Computed properties of SeMoO6 (P6/mmm)

This crystal was derived from WMoO6 (P6/mmm; itself made from WO3 by substitution) by replacing W by Se.

The geometry is from PBEsol (VASP, 520 eV cutoff) under symmetry constraints. Values from the machine-learned potential PET-OMAD-S follow a separate relaxation.

Computing times, on virtual CPUs of a shared server
Method | k-points | One run
PBEsol (VASP) | 5×5×4 | 1.8 min on 4 CPUs
PET-OMAD-S | n/a | under 1 s on 1 CPU
One run is the wall time to compute the 24-atom cell from scratch, at fixed geometry with those k-points, plus any analysis of its bands, orbitals and charges, which differs between methods.

A machine-learned potential finds that this structure, once disturbed, distorts and gains at least 57 meV per atom. The density of states is a broadened average over interpolated bands, and can be 20% or more from the value at the Fermi level itself. The orbitals' densities at the program's own Fermi level add up to more than the PBEsol density of states. Two such values in three are over 10% too low, and some by half.

The crystal is hexagonal (P6/mmm). Its primitive cell in fractional coordinates:
a, b, c = 7.175, 7.175, 7.367 Å; α, β, γ = 90°, 90°, 120°
O 0.1992 0.3984 0
O 0.6016 0.8008 0
O 0.8008 0.6016 0
O 0.8008 0.1992 0
O 0 0.5 0.2439
O 0.5 0 0.2439
O 0.5 0.5 0.2439
O 0.1992 0.8008 0
O 0.3984 0.1992 0
O 0.211 0.422 0.5
O 0.578 0.789 0.5
O 0.789 0.578 0.5
O 0.789 0.211 0.5
O 0 0.5 0.7561
O 0.5 0 0.7561
O 0.5 0.5 0.7561
O 0.211 0.789 0.5
O 0.422 0.211 0.5
Mo 0.5 0.5 0.5
Mo 0 0.5 0.5
Mo 0.5 0 0.5
Se 0.5 0.5 0
Se 0 0.5 0
Se 0.5 0 0

Property | Method and value
Formation energy (eV/atom) | PBEsol gives −1.055
Volume per atom (Å³) | PBEsol gives 13.69, PET-OMAD-S gives 13.57
Density of states within 0.4 eV of E_F (states/eV per atom) | PBEsol gives 0.23

It has no band gap in PBEsol, and the states at the Fermi level are mainly O p.

At 0 K, PET-OMAD-S finds it unstable, with imaginary vibration at the zone centre (down to 198i cm⁻¹).